Mg3Zn5Te8 (Pm)

This crystal was modelled from Mg3Zn5O8 (C2; itself made from ZnO by substitution) by rearranging the Mg and Zn atoms into a pattern of space group Pm, then replacing O by Te.

The geometry is from PBE (VASP, 520 eV cutoff) under symmetry constraints. Single-point runs followed with the hybrid HSE06@PBE (GPAW). Values from the machine-learned potential MACE-MPA-0+D3(BJ) follow a separate relaxation.

Computing times, on virtual CPUs of a shared server
Method | k-points | One run
PBE (VASP) | 3×3×3 | not given
r2SCAN (VASP) | 3×3×3 | not given
HSE06@PBE (GPAW) | 2×2×2 | 12 min on 8 CPUs
MACE-MPA-0+D3(BJ) | n/a | under 1 s on 1 CPU
One run is the wall time to compute the 16-atom cell from scratch, at fixed geometry with those k-points, plus any analysis of its bands, orbitals and charges, which differs between methods.

Spin-orbit coupling is left out of the properties listed below, though the crystal holds Te.

data_Mg3Zn5Te8
_symmetry_space_group_name_H-M 'Pm'
_symmetry_Int_Tables_number 6
_cell_length_a 7.563
_cell_length_b 8.957
_cell_length_c 7.76
_cell_angle_alpha 90
_cell_angle_beta 90.26
_cell_angle_gamma 90
loop_
_atom_site_label
_atom_site_fract_x
_atom_site_fract_y
_atom_site_fract_z
Te1 0.1998 0.2495 0.1847
Te2 0.7946 0.2421 0.8312
Te3 0.2952 0.5 0.661
Te4 0.7011 0.5 0.308
Te5 0.3127 0 0.6638
Te6 0.702 0 0.3254
Mg1 0.1657 0.2473 0.8209
Mg2 0.6654 0.5 0.6732
Zn1 0.8395 0.2461 0.1805
Zn2 0.3413 0.5 0.3153
Zn3 0.3421 0 0.3169
Zn4 0.667 0 0.678

At 0 K, MACE-MPA-0+D3(BJ) finds no imaginary vibration at the zone centre.

Method | Band gap (eV) | Formation energy (eV/atom) | Volume per atom (Å³) | Bulk modulus (GPa)
PBE | 1.42 | −0.566 | 32.85 | n/a
HSE06@PBE | 2.20 | n/a | n/a | n/a
MACE-MPA-0+D3(BJ) | n/a | −0.484 | 30.16 | 26

In PBE the gap is direct; the valence edge is mainly Te p; the conduction edge is mainly Zn s and Te s.